Crystal record: CaPbRu2O6 (Imm2)

CaPbRu2O6 was derived from SrPbRu2O6 (Imm2; itself made from SrRuO3 by substitution) by replacing Sr by Ca.

The geometry is from PBE (VASP, 520 eV cutoff) under symmetry constraints. Values from the machine-learned potential MACE-MPA-0 follow a separate relaxation.

Computing times, on virtual CPUs of a shared server
Method | k-points | One run
PBE (VASP) | 7×7×7 | 3.8 min on 6 CPUs
MACE-MPA-0 | n/a | under 1 s on 1 CPU
One run is the wall time to compute the 10-atom cell from scratch, at fixed geometry with those k-points, plus any analysis of its bands, orbitals and charges, which differs between methods.

The density of states is a broadened average over interpolated bands, and can be 20% or more from the value at the Fermi level itself. PBE often misses the gap of magnetic compounds like this one. Bulk CaPbRu2O6 was computed with parallel spins. At its relaxed geometry under PBE, one antiparallel start ends about 40 meV per magnetic atom higher, and no other order was tried.

The crystal is orthorhombic (Imm2). Its primitive cell in fractional coordinates:
a, b, c = 5.554, 5.554, 5.554 Å; α, β, γ = 120.09°, 90.63°, 119.19°
O 0.058 0.0006 0.5442
O 0.5755 0.5755 0
O 0.4564 0.5138 0.4558
O 0.058 0.5138 0.0574
O 0.9012 0.4012 0.5
O 0.4564 0.0006 0.9426
Ca 0.4834 0.9834 0.5
Ru 0.2496 0.4997 0.7499
Ru 0.7499 0.4997 0.2501
Pb 0.0116 0.0116 0

Formation energy (eV/atom): PBE gives −1.388, MACE-MPA-0 gives −1.498
Spin moment per atom (μB): PBE gives 0.31
Volume per atom (Å³): PBE gives 12.18, MACE-MPA-0 gives 12.34
Bulk modulus (GPa): MACE-MPA-0 gives 157
Density of states at E_F (states/eV per atom): PBE gives 0.62

It has no band gap in PBE, and the states at the Fermi level are mainly Ru d and O p.

At 0 K, MACE-MPA-0 finds it unstable, with imaginary vibration in a supercell of 80 atoms (down to 80i cm⁻¹).